Relaxed structures: HgZnTe2

One point defect at a time was put into HgZnTe2: Te vacancy (site 1 of 6); Te vacancy (site 2 of 6); Te vacancy (site 5 of 6). The perfect cell has 24 atoms. Its lattice was held, and the atoms relaxed.

HgZnTe2 (P1), relaxed in HSE06:
24
Lattice="0.0005 -4.4784 7.3604 -0.0005 -4.4784 -7.3604 11.6673 2.2392 0.0008" pbc="T T T"
Hg 2.667 -4.479 -3.668
Zn 10.301 -4.477 -3.685
Zn 6.5 -2.239 -3.667
Te 9.055 -2.238 -2.857
Te 1.161 -6.718 -2.825
Te 1.161 -2.24 -2.825
Te 5.337 -4.479 -2.691
Hg 1.301 -6.718 -0.016
Hg 8.989 -6.717 -0.024
Zn 5.244 -4.479 -0.001
Hg 1.301 -2.24 -0.016
Hg 8.989 -2.238 -0.024
Zn 5.244 -0.001 -0.001
Te 2.745 -4.479 0.866
Te 2.745 -0.001 0.866
Te 6.352 -6.718 0.996
Te 10.352 -4.478 1.017
Te 6.352 -2.24 0.996
Te 10.352 0.001 1.017
Hg 2.667 -4.479 3.692
Zn 10.302 -4.477 3.676
Zn 6.501 -2.239 3.693
Te 9.055 -2.238 4.503
Te 5.337 -4.479 4.669

HgZnTe2 (P1), relaxed in PBEsol:
24
Lattice="0.0011 -4.428 7.2819 -0.0011 -4.428 -7.2819 11.5445 2.214 0.0017" pbc="T T T"
Hg 2.649 -4.428 -3.624
Zn 10.184 -4.426 -3.642
Zn 6.433 -2.214 -3.628
Te 1.134 -6.642 -2.802
Te 1.134 -2.214 -2.802
Te 8.956 -2.212 -2.836
Te 5.298 -4.428 -2.657
Hg 1.286 -6.643 -0.016
Hg 8.883 -6.641 -0.026
Zn 5.199 -4.429 -0.004
Hg 1.286 -2.215 -0.016
Hg 8.883 -2.213 -0.026
Zn 5.199 -0.001 -0.004
Te 2.733 -4.429 0.853
Te 2.733 -0.001 0.853
Te 6.271 -6.643 0.993
Te 10.24 -4.427 1.016
Te 6.271 -2.215 0.993
Te 10.24 0.001 1.016
Zn 10.185 -4.426 3.64
Hg 2.65 -4.428 3.658
Zn 6.434 -2.214 3.654
Te 8.957 -2.212 4.446
Te 5.299 -4.428 4.625

HgZnTe2 (P1), relaxed in r2SCAN+D3(BJ)-ATM:
24
Lattice="0.0014 -4.4381 7.3171 -0.0014 -4.4381 -7.3171 11.6018 2.219 0.0022" pbc="T T T"
Zn 10.234 -4.437 -3.664
Hg 2.671 -4.438 -3.642
Zn 6.464 -2.219 -3.642
Te 8.999 -2.218 -2.855
Te 1.133 -6.657 -2.819
Te 1.133 -2.219 -2.819
Te 5.328 -4.438 -2.659
Hg 1.288 -6.659 -0.023
Hg 8.924 -6.655 -0.037
Zn 5.224 -4.439 0.005
Hg 1.288 -2.221 -0.023
Hg 8.924 -2.217 -0.037
Zn 5.224 -0.001 0.005
Te 2.749 -4.44 0.856
Te 2.749 -0.002 0.856
Te 6.304 -6.658 1.007
Te 10.291 -4.436 1.023
Te 6.304 -2.22 1.007
Te 10.291 0.002 1.023
Hg 2.672 -4.438 3.675
Zn 10.235 -4.437 3.653
Zn 6.466 -2.219 3.675
Te 9 -2.218 4.462
Te 5.33 -4.438 4.658

A neutral Te vacancy (site 1 of 6) in HgZnTe2 (P1), 24-atom cell, relaxed in HSE06:
23
Lattice="0.0005 -4.4784 7.3604 -0.0005 -4.4784 -7.3604 11.6673 2.2392 0.0008" pbc="T T T"
Te 2.729 -4.487 -6.409
Zn 5.894 -2.247 -3.709
Hg 2.626 -4.503 -3.609
Hg 9.172 -2.247 -2.843
Te 1.186 -2.237 -2.652
Te 1.16 -6.721 -2.636
Te 5.306 -4.526 -2.55
Zn 5.276 -4.362 0.201
Zn 5.3 -0.111 0.186
Hg 1.165 -6.746 0.279
Hg 1.154 -2.217 0.255
Hg 9.282 -6.715 0.734
Te 2.728 -4.475 0.96
Te 10.185 -4.156 1.015
Te 6.595 -2.239 1.02
Te 10.178 -0.319 1.005
Te 6.356 -6.717 1.085
Zn 10.547 -3.971 3.581
Zn 10.531 -0.502 3.571
Zn 6.563 -2.229 3.651
Hg 2.67 -4.455 3.773
Te 5.339 -4.433 4.808
Te 9.014 -2.238 4.841

A neutral Te vacancy (site 1 of 6) in HgZnTe2 (P1), 24-atom cell, relaxed in PBEsol:
23
Lattice="0.0011 -4.428 7.2819 -0.0011 -4.428 -7.2819 11.5445 2.214 0.0017" pbc="T T T"
Te 2.72 -4.431 -6.306
Zn 6.004 -2.214 -3.613
Hg 2.629 -4.426 -3.517
Hg 9.041 -2.222 -3.45
Te 1.141 -6.636 -2.573
Te 1.137 -2.226 -2.557
Te 5.291 -4.451 -2.464
Zn 5.258 -0.119 0.225
Hg 1.127 -6.672 0.31
Zn 5.247 -4.301 0.25
Hg 1.126 -2.195 0.34
Hg 9.165 -6.641 0.446
Te 2.723 -4.433 0.973
Te 10.037 -4.092 1.033
Te 10.029 -0.334 1.034
Te 6.296 -6.642 1.093
Te 6.568 -2.207 1.076
Zn 10.392 -4.042 3.584
Zn 10.382 -0.384 3.586
Zn 6.435 -2.203 3.683
Hg 2.624 -4.435 3.764
Te 5.291 -4.395 4.805
Te 8.914 -2.217 4.775

A neutral Te vacancy (site 1 of 6) in HgZnTe2 (P1), 24-atom cell, relaxed in r2SCAN:
23
Lattice="0.0016 -4.4611 7.349 -0.0016 -4.4611 -7.349 11.6592 2.2305 0.0025" pbc="T T T"
Te 2.752 -4.469 -6.407
Zn 5.921 -2.236 -3.687
Hg 2.638 -4.483 -3.6
Hg 9.194 -2.267 -3.05
Te 1.129 -6.69 -2.629
Te 1.147 -2.237 -2.641
Te 5.327 -4.502 -2.525
Zn 5.289 -4.348 0.212
Zn 5.314 -0.105 0.187
Hg 1.148 -6.727 0.303
Hg 1.139 -2.203 0.286
Hg 9.308 -6.687 0.73
Te 2.749 -4.458 0.945
Te 10.157 -4.112 1.023
Te 6.585 -2.227 1.043
Te 10.151 -0.341 1.019
Te 6.353 -6.691 1.101
Zn 10.515 -3.963 3.587
Zn 10.493 -0.472 3.586
Zn 6.552 -2.219 3.666
Hg 2.658 -4.445 3.76
Te 5.346 -4.418 4.814
Te 8.998 -2.227 4.842

A neutral Te vacancy (site 1 of 6) in HgZnTe2 (P1), 24-atom cell, relaxed in r2SCAN+D3(BJ)-ATM:
23
Lattice="0.0014 -4.4381 7.3171 -0.0014 -4.4381 -7.3171 11.6018 2.219 0.0022" pbc="T T T"
Te 2.741 -4.448 -6.388
Zn 5.931 -2.222 -3.662
Hg 2.641 -4.459 -3.591
Hg 9.091 -2.236 -3.019
Te 1.118 -6.647 -2.618
Te 1.135 -2.235 -2.631
Te 5.311 -4.479 -2.512
Zn 5.274 -4.327 0.212
Zn 5.296 -0.104 0.184
Hg 1.139 -6.688 0.303
Hg 1.127 -2.197 0.284
Hg 9.273 -6.653 0.717
Te 2.744 -4.435 0.942
Te 10.095 -4.078 1.01
Te 6.574 -2.215 1.033
Te 10.087 -0.355 1.006
Te 6.331 -6.657 1.097
Zn 10.449 -3.956 3.571
Zn 6.521 -2.209 3.649
Zn 10.434 -0.47 3.568
Hg 2.638 -4.424 3.749
Te 5.321 -4.391 4.793
Te 8.95 -2.218 4.835

A neutral Te vacancy (site 2 of 6) in HgZnTe2 (P1), 24-atom cell, relaxed in HSE06:
23
Lattice="0.0005 -4.4784 7.3604 -0.0005 -4.4784 -7.3604 11.6673 2.2392 0.0008" pbc="T T T"
Hg 2.627 -4.229 -3.964
Zn 6.557 -2.251 -3.63
Zn 10.503 -4.489 -3.209
Te 1.389 -6.715 -2.985
Te 9.178 -2.215 -2.902
Te 5.368 -4.473 -2.725
Te 1.311 -2.238 -2.551
Hg 1.991 -6.723 -0.186
Hg 8.882 -6.327 -0.099
Hg 8.946 -2.62 -0.108
Zn 5.229 -0.008 -0.081
Zn 5.217 -4.455 -0.016
Te 2.697 -4.224 0.688
Te 2.72 -0.259 0.683
Te 6.382 -6.732 0.989
Te 10.691 -4.5 0.979
Te 6.452 -2.207 0.983
Hg 10.833 -0.02 0.951
Hg 2.626 -4.716 3.405
Zn 10.635 -4.479 3.666
Zn 6.549 -2.222 3.711
Te 9.165 -2.273 4.472
Te 5.38 -4.478 4.597

A neutral Te vacancy (site 2 of 6) in HgZnTe2 (P1), 24-atom cell, relaxed in PBEsol:
23
Lattice="0.0011 -4.428 7.2819 -0.0011 -4.428 -7.2819 11.5445 2.214 0.0017" pbc="T T T"
Hg 2.637 -4.172 -3.935
Zn 6.508 -2.219 -3.599
Zn 10.388 -4.435 -3.234
Te 1.376 -6.64 -3.002
Te 9.096 -2.171 -2.881
Te 5.337 -4.427 -2.713
Te 1.334 -2.211 -2.48
Hg 1.98 -6.65 -0.212
Hg 8.85 -6.282 -0.068
Hg 8.912 -2.572 -0.083
Zn 5.193 -0.003 -0.087
Zn 5.202 -4.415 -0.038
Te 2.702 -4.146 0.64
Te 2.709 -0.294 0.644
Te 6.321 -6.657 0.977
Te 10.665 -4.449 0.982
Te 6.391 -2.185 0.963
Hg 10.113 0.002 1.179
Hg 2.633 -4.676 3.346
Zn 10.564 -4.426 3.639
Zn 6.507 -2.204 3.655
Te 9.085 -2.261 4.416
Te 5.338 -4.424 4.539

A neutral Te vacancy (site 2 of 6) in HgZnTe2 (P1), 24-atom cell, relaxed in r2SCAN:
23
Lattice="0.0016 -4.4611 7.349 -0.0016 -4.4611 -7.349 11.6592 2.2305 0.0025" pbc="T T T"
Hg 2.617 -4.167 -3.984
Zn 6.558 -2.24 -3.614
Zn 10.48 -4.472 -3.241
Te 1.364 -6.688 -3.034
Te 9.171 -2.201 -2.907
Te 5.377 -4.457 -2.715
Te 1.284 -2.228 -2.512
Hg 2.055 -6.697 -0.251
Hg 8.906 -6.308 -0.069
Hg 8.977 -2.609 -0.089
Zn 5.255 -0.009 -0.079
Zn 5.25 -4.439 -0.02
Te 2.734 -4.197 0.665
Te 2.752 -0.27 0.663
Te 6.381 -6.707 1.001
Te 10.745 -4.485 0.993
Te 6.461 -2.2 0.992
Hg 10.523 -0.007 1.08
Hg 2.617 -4.742 3.372
Zn 10.623 -4.46 3.659
Zn 6.554 -2.216 3.713
Te 9.159 -2.269 4.461
Te 5.386 -4.46 4.598

A neutral Te vacancy (site 2 of 6) in HgZnTe2 (P1), 24-atom cell, relaxed in r2SCAN+D3(BJ)-ATM:
23
Lattice="0.0014 -4.4381 7.3171 -0.0014 -4.4381 -7.3171 11.6018 2.219 0.0022" pbc="T T T"
Hg 2.608 -4.136 -3.954
Zn 6.517 -2.228 -3.602
Zn 10.421 -4.45 -3.247
Te 1.355 -6.654 -3.03
Te 9.12 -2.187 -2.904
Te 5.343 -4.434 -2.699
Te 1.269 -2.216 -2.468
Hg 2.031 -6.663 -0.255
Hg 8.873 -6.29 -0.065
Hg 8.953 -2.577 -0.089
Zn 5.216 -0.013 -0.073
Zn 5.219 -4.411 -0.013
Te 2.706 -4.169 0.668
Te 2.717 -0.278 0.668
Te 6.345 -6.674 0.996
Te 10.704 -4.464 0.99
Te 6.435 -2.185 0.987
Hg 10.557 -0.009 1.028
Hg 2.607 -4.728 3.368
Zn 10.571 -4.436 3.647
Zn 6.513 -2.205 3.693
Te 9.107 -2.26 4.436
Te 5.349 -4.437 4.582

A neutral Te vacancy (site 5 of 6) in HgZnTe2 (P1), 24-atom cell, relaxed in HSE06:
23
Lattice="0.0005 -4.4784 7.3604 -0.0005 -4.4784 -7.3604 11.6673 2.2392 0.0008" pbc="T T T"
Hg 2.847 -4.938 -3.795
Zn 10.342 -4.471 -3.748
Zn 6.483 -2.255 -3.553
Te 9.031 -2.293 -2.685
Hg 1.174 -2.249 -2.726
Te 1.108 -6.72 -2.492
Te 5.321 -4.483 -2.535
Zn 5.144 -4.49 0.21
Zn 5.135 0.009 0.214
Hg 9.033 -6.856 0.267
Hg 9.06 -2.101 0.266
Hg 1.633 -6.714 0.559
Te 2.604 -4.182 0.838
Te 2.593 -0.294 0.825
Te 10.67 0.01 1.008
Te 6.332 -6.721 1.124
Te 10.399 -4.483 1.107
Te 6.367 -2.238 1.122
Zn 9.761 -4.483 3.612
Hg 2.873 -4.016 3.579
Zn 6.536 -2.223 3.819
Te 9.065 -2.186 4.681
Te 5.349 -4.475 4.826

A neutral Te vacancy (site 5 of 6) in HgZnTe2 (P1), 24-atom cell, relaxed in PBEsol:
23
Lattice="0.0011 -4.428 7.2819 -0.0011 -4.428 -7.2819 11.5445 2.214 0.0017" pbc="T T T"
Hg 2.792 -4.827 -3.697
Zn 10.204 -4.417 -3.669
Zn 6.421 -2.219 -3.473
Hg 1.17 -2.214 -3.335
Te 8.949 -2.254 -2.625
Te 5.282 -4.431 -2.466
Te 1.065 -6.644 -2.432
Zn 5.087 -4.437 0.24
Hg 8.926 -6.809 0.287
Hg 8.971 -2.049 0.292
Zn 5.069 0.001 0.254
Hg 1.627 -6.64 0.494
Te 2.567 -4.099 0.839
Te 2.549 -0.33 0.835
Te 10.622 0.017 1.046
Te 10.294 -4.435 1.095
Te 6.298 -2.214 1.145
Te 6.25 -6.649 1.153
Zn 9.74 -4.428 3.602
Hg 2.805 -4.031 3.59
Zn 6.454 -2.213 3.809
Te 8.968 -2.166 4.658
Te 5.291 -4.43 4.823

A neutral Te vacancy (site 5 of 6) in HgZnTe2 (P1), 24-atom cell, relaxed in r2SCAN:
23
Lattice="0.0016 -4.4611 7.349 -0.0016 -4.4611 -7.349 11.6592 2.2305 0.0025" pbc="T T T"
Hg 2.829 -4.911 -3.767
Zn 10.325 -4.453 -3.735
Zn 6.487 -2.241 -3.527
Hg 1.162 -2.229 -3.008
Te 9.029 -2.279 -2.681
Te 1.072 -6.691 -2.463
Te 5.329 -4.464 -2.514
Zn 5.141 -4.466 0.216
Zn 5.132 0.003 0.225
Hg 8.999 -6.849 0.285
Hg 9.053 -2.084 0.284
Hg 1.678 -6.688 0.592
Te 2.609 -4.141 0.831
Te 2.599 -0.318 0.818
Te 10.688 0.015 1.024
Te 6.299 -6.694 1.147
Te 10.404 -4.473 1.114
Te 6.356 -2.23 1.141
Zn 9.783 -4.464 3.61
Hg 2.849 -4.01 3.597
Zn 6.532 -2.221 3.828
Te 9.058 -2.181 4.673
Te 5.351 -4.46 4.84

A neutral Te vacancy (site 5 of 6) in HgZnTe2 (P1), 24-atom cell, relaxed in r2SCAN+D3(BJ)-ATM:
23
Lattice="0.0014 -4.4381 7.3171 -0.0014 -4.4381 -7.3171 11.6018 2.219 0.0022" pbc="T T T"
Hg 2.799 -4.879 -3.752
Zn 10.28 -4.43 -3.735
Zn 6.453 -2.228 -3.518
Hg 1.164 -2.218 -2.912
Te 8.987 -2.273 -2.674
Te 5.296 -4.438 -2.508
Te 1.055 -6.656 -2.444
Zn 5.114 -4.435 0.209
Zn 5.105 -0.003 0.219
Hg 8.952 -6.815 0.277
Hg 9.022 -2.078 0.274
Hg 1.681 -6.654 0.605
Te 2.586 -4.105 0.818
Te 2.577 -0.332 0.803
Te 10.658 0.018 0.998
Te 6.262 -6.659 1.136
Te 10.362 -4.454 1.114
Te 6.333 -2.218 1.132
Zn 9.748 -4.439 3.604
Hg 2.82 -3.995 3.582
Zn 6.495 -2.21 3.808
Te 9.014 -2.162 4.65
Te 5.319 -4.439 4.814
